Relaxed structures: AgBiSe2

A uniaxial stress strained AgBiSe2 along [0001]. Positive strain is tensile. The atoms and the rest of the lattice relaxed, so that the only stress is the imposed one.

AgBiSe2 (R-3m), -1.5% uniaxial strain along [0001], relaxed in PBE (ABINIT):
{"group": "R-3m", "cell": {"a": 4.219, "c": 19.566}, "sites": [["Ag", "3a", 0, 0, 0], ["Bi", "3b", 0, 0, 0.5], ["Se", "6c", 0, 0, 0.2547]]}

AgBiSe2 (R-3m), +1.5% uniaxial strain along [0001], relaxed in PBE (ABINIT):
{"group": "R-3m", "cell": {"a": 4.178, "c": 20.162}, "sites": [["Ag", "3a", 0, 0, 0], ["Bi", "3b", 0, 0, 0.5], ["Se", "6c", 0, 0, 0.2539]]}

AgBiSe2 (R-3m), +3% uniaxial strain along [0001], relaxed in PBE (ABINIT):
{"group": "R-3m", "cell": {"a": 4.158, "c": 20.46}, "sites": [["Ag", "3a", 0, 0, 0], ["Bi", "3b", 0, 0, 0.5], ["Se", "6c", 0, 0, 0.2535]]}

AgBiSe2 (R-3m), +3% uniaxial strain along [0001], other dimensions held, relaxed in PBE (ABINIT):
{"group": "R-3m", "cell": {"a": 4.198, "c": 20.46}, "sites": [["Ag", "3a", 0, 0, 0], ["Bi", "3b", 0, 0, 0.5], ["Se", "6c", 0, 0, 0.2531]]}
